CuSbTe2 (R3m)

This crystal was built from CuSbS2 (R3m; itself made from MnSe by substitution) by replacing S by Te.

The geometry is from PBE (VASP, 520 eV cutoff) under symmetry constraints. Single-point runs followed with LAK (VASP). Values from the machine-learned potential MACE-MPA-0 follow a separate relaxation.

Computing times, on virtual CPUs of a shared server
Method | k-points | One run
PBE (VASP) | 10×10×10 | 5 min on 1 CPU
LAK (VASP) | 10×10×10 | 13 min on 2 CPUs
MACE-MPA-0 | n/a | under 1 s on 1 CPU
One run is the wall time to compute the 4-atom cell from scratch, at fixed geometry with those k-points, plus any analysis of its bands, orbitals and charges, which differs between methods.

The cell's proportions changed by 38% as it relaxed. A machine-learned potential finds that this structure, once disturbed, distorts and gains at least 135 meV per atom. The density of states is a broadened average over interpolated bands, and can be 20% or more from the value at the Fermi level itself. The Fermi velocity is from interpolated bands, which at times puts it 10 to 20% too low.

The crystal is trigonal (R3m). Its primitive cell in fractional coordinates:
a, b, c = 4.419, 4.419, 8.119 Å; α, β, γ = 90°, 105.79°, 120°
Te 0.7161 0.858 0.5741
Te 0.788 0.394 0.182
Cu 0.0194 0.5097 0.5292
Sb 0.9765 0.9883 0.9648

Formation energy (eV/atom): PBE gives 0.081, MACE-MPA-0 gives 0.058
Volume per atom (Å³): PBE gives 32.59, MACE-MPA-0 gives 32.71
Density of states at E_F (states/eV per atom): PBE gives 0.37, LAK gives 0.30
Mean Fermi velocity (10⁵ m/s): PBE gives 3.6, LAK gives 3.7

It has no band gap in PBE, and the states at the Fermi level are mainly Te p and Cu d.

At 0 K, MACE-MPA-0 finds a vibration that is very soft or unstable. In PBE it is unstable against its elements.